Orthorhombic NbTaW7 from first principles

This crystal was built from NbW8 (I4/mmm) by replacing 12.5% of the W by Ta in an ordered pattern.

Structure relaxed by r2SCAN in the program VASP. Relaxed separately: the machine-learned potential MACE-MPA-0.

Computing times, on virtual CPUs of a shared AMD EPYC server
Method | k-points | One run
r2SCAN (VASP) | 11×11×11 | not given
r2SCAN (GPAW) | 11×11×11 | 27 min on 8 CPUs
SCAN+rVV10 (VASP) | 11×11×11 | not given
MACE-MPA-0 | n/a | under 1 s on 1 CPU
One run is the wall time to compute the 9-atom cell from scratch, at fixed geometry with those k-points, plus any analysis of its bands, orbitals and charges, which differs between methods.

The density of states is a broadened average over interpolated bands, and can be 20% or more from the value at the Fermi level itself.

The crystal is orthorhombic (Fmm2). Its primitive cell in extended XYZ format, in Å:
9
Lattice="0 0 -3.1947 4.7975 -4.7975 -1.5973 -4.7989 -4.7989 1.5973" pbc="T T T"
Nb -4.778 -4.778 -1.597
Ta -1.618 -1.618 -1.597
W -3.202 -3.202 0
W -3.179 -6.417 0
W -1.619 -7.977 -1.597
W -1.593 -4.803 -1.597
W 1.574 -4.778 -1.597
W -0.005 -6.39 0
W 0.019 -3.223 -3.195

Property | r2SCAN | MACE-MPA-0
Formation energy (eV/atom) | −0.064 | −0.064
Volume per atom (Å³) | 16.34 | 16.49
Bulk modulus (GPa) | n/a | 341
Density of states within 0.4 eV of E_F (states/eV per atom) | 0.38 | n/a

It has no band gap in r2SCAN.

At 0 K, MACE-MPA-0 finds no imaginary vibration in a supercell of 18 atoms. Its r2SCAN energy of mixing from NbW8 and NbTa8 in the I4/mmm structure is −35 meV/atom.